Crystal record: Mn2FeCo (C2/m)

Mn2FeCo was built from MnCo (Cmcm) by making a 2 + 2 superlattice of Co and Fe (001) planes.

Method
VASP relaxed the cell in r2SCAN, with PBE PAW potentials (Mn_pv, Fe, Co), a 500 eV cutoff, Gaussian smearing of 0.1 eV. A copy was also relaxed with PBEsol (VASP) and the machine-learned potential MACE-MPA-0.

Computing times, on virtual CPUs of a shared Intel Xeon server
Method | k-points | One run
r2SCAN (VASP) | 12×4×12 | 10 min on 16 CPUs
PBEsol (VASP) | 12×4×12 | 5.2 min on 16 CPUs
MACE-MPA-0 | n/a | under 1 s on 1 CPU
One run is the wall time to compute the 16-atom cell from scratch, at fixed geometry with those k-points, plus any analysis of its bands, orbitals and charges, which differs between methods.

The properties listed below are for a state with no moment on Co, Fe or Mn. The formation energy's elemental references include antiferromagnetic fcc Mn. The density of states is a broadened average over interpolated bands, and can be 20% or more from the value at the Fermi level itself. A review of the runs doubts the formation energy from r2SCAN (VASP), as a missing or small moment may come from starting with too little spin, or none.

Structure
Monoclinic, C2/m (No. 12), with a = 17.497 Å, b = 2.423 Å, c = 7.682 Å, β = 90.0°
Mn 4i (0.0396, 0, 0.377), 4i (0.0400, 0, 0.873), 4i (0.2083, 0, 0.623), 4i (0.2079, 0, 0.129)
Fe 4i (0.4177, 0, 0.375), 4i (0.3400, 0, 0.625)
Co 4i (0.5823, 0, 0.125), 4i (0.3400, 0, 0.124)

Stability
At 0 K, MACE-MPA-0 finds it unstable against strain. In r2SCAN it is unstable against its elements.

Properties
Property | r2SCAN | PBEsol | MACE-MPA-0
Formation energy (eV/atom) | 0.518 | −0.002 | 0.034
Volume per atom (Å³) | 10.18 | 10.09 | 10.64
Density of states within 0.4 eV of E_F (states/eV per atom) | 1.25 | 1.30 | n/a

It has no band gap in r2SCAN, and the states at the Fermi level are mainly Mn d, Fe d and Co d. The force field MEAM disagrees on the volume per atom, giving 11.85 Å³.